Relaxed structures: HfZrSe4

Biaxial strain was applied to HfZrSe4 in the (0001) plane. Positive strain is tensile. The atoms and the rest of the lattice relaxed, so that the only stress is the imposed one.

HfZrSe4 (P-3m1), +0.75% biaxial strain in the (0001) plane, relaxed in PBE+D3(BJ) (VASP):
{"group": "P-3m1", "cell": {"a": 3.756, "c": 12.078}, "sites": [["Hf", "1a", 0, 0, 0], ["Se", "2d", "1/3", "2/3", 0.1297], ["Se", "2d", "1/3", "2/3", 0.6317], ["Zr", "1b", 0, 0, 0.5]]}

HfZrSe4 (P-3m1), +1.5% biaxial strain in the (0001) plane, relaxed in PBE+D3(BJ) (VASP):
{"group": "P-3m1", "cell": {"a": 3.784, "c": 12.041}, "sites": [["Hf", "1a", 0, 0, 0], ["Se", "2d", "1/3", "2/3", 0.129], ["Se", "2d", "1/3", "2/3", 0.631], ["Zr", "1b", 0, 0, 0.5]]}

HfZrSe4 (P-3m1), +2.25% biaxial strain in the (0001) plane, relaxed in PBE+D3(BJ) (VASP):
{"group": "P-3m1", "cell": {"a": 3.812, "c": 12.001}, "sites": [["Hf", "1a", 0, 0, 0], ["Se", "2d", "1/3", "2/3", 0.1284], ["Se", "2d", "1/3", "2/3", 0.6304], ["Zr", "1b", 0, 0, 0.5]]}

HfZrSe4 (P-3m1), +2.25% biaxial strain in the (0001) plane, other dimensions held, relaxed in PBE+D3(BJ) (VASP):
{"group": "P-3m1", "cell": {"a": 3.812, "c": 12.114}, "sites": [["Hf", "1a", 0, 0, 0], ["Se", "2d", "1/3", "2/3", 0.1274], ["Se", "2d", "1/3", "2/3", 0.6294], ["Zr", "1b", 0, 0, 0.5]]}
